Monoclinic LaScPd10Ge4 from first principles

LaScPd10Ge4 was derived from YPd5Ge2 (Immm) by replacing Y by Sc, then replacing 50% of the Sc by La in an ordered pattern.

Method
The geometry is from r2SCAN (VASP, 500 eV cutoff) under symmetry constraints. Values from PBEsol (VASP) and the machine-learned potential PET-MAD-S 1.6 follow a separate relaxation.

Computing times, on virtual CPUs of a shared Intel Xeon server
Method | k-points | One run
r2SCAN (VASP) | 6×6×5 | 4.2 min on 16 CPUs
PBEsol (VASP) | 6×6×5 | 3.5 min on 8 CPUs
r2SCAN+rVV10 (VASP) | 6×6×5 | 9.9 min on 8 CPUs
TM (VASP) | 6×6×5 | 10 min on 12 CPUs
PET-MAD-S 1.6 | n/a | under 1 s on 1 CPU
One run is the wall time to compute the 16-atom cell from scratch, at fixed geometry with those k-points, plus any analysis of its bands, orbitals and charges, which differs between methods.

The density of states is a broadened average over interpolated bands, and can be 20% or more from the value at the Fermi level itself.

Structure
data_LaScPd10Ge4
_symmetry_space_group_name_H-M 'C2/m'
_symmetry_Int_Tables_number 12
_cell_length_a 10.576
_cell_length_b 7.209
_cell_length_c 7.705
_cell_angle_alpha 90
_cell_angle_beta 111.22
_cell_angle_gamma 90
loop_
_atom_site_label
_atom_site_fract_x
_atom_site_fract_y
_atom_site_fract_z
Ge1 0.748 0 0.1345
Ge2 0.2487 0 0.385
La1 0 0 0
Sc1 0 0 0.5
Pd1 0 0.5 0
Pd2 0 0.5 0.5
Pd3 0.3499 0.1946 0.1807
Pd4 0.1394 0.3 0.3256

Properties
Formation energy (eV/atom): r2SCAN gives −0.643, PBEsol gives −0.648, PET-MAD-S 1.6 gives −0.627
Volume per atom (Å³): r2SCAN gives 17.11, PBEsol gives 16.68, PET-MAD-S 1.6 gives 17.15
Bulk modulus (GPa): PET-MAD-S 1.6 gives 131
Density of states within 0.4 eV of E_F (states/eV per atom): r2SCAN gives 0.44, PBEsol gives 0.45

It has no band gap in r2SCAN.

Stability
At 0 K, PET-MAD-S 1.6 finds it unstable, with imaginary vibration at the zone centre (down to 49i cm⁻¹). Its r2SCAN energy of mixing from ScPd5Ge2 and LaPd5Ge2 in the Immm structure is +3 meV/atom.